Relaxed structures: RbKHo2S4

In RbKHo2S4, every Ho atom was replaced by La, Dy or Lu. Each began in the structure of RbKHo2S4, and the atoms and the lattice relaxed within its symmetry.

RbKLa2S4 (C2/m), held on the lattice of RbKHo2S4, relaxed in PBE:
{"group": "C2/m", "cell": {"a": 15.171, "b": 4.074, "c": 7.059, "beta": 98.86}, "sites": [["K", "2d", 0, 0.5, 0.5], ["La", "4i", 0.2479, 0.5, 0.2502], ["Rb", "2a", 0, 0, 0], ["S", "4i", 0.1415, 0, 0.3858], ["S", "4i", 0.1451, 0.5, 0.877]]}
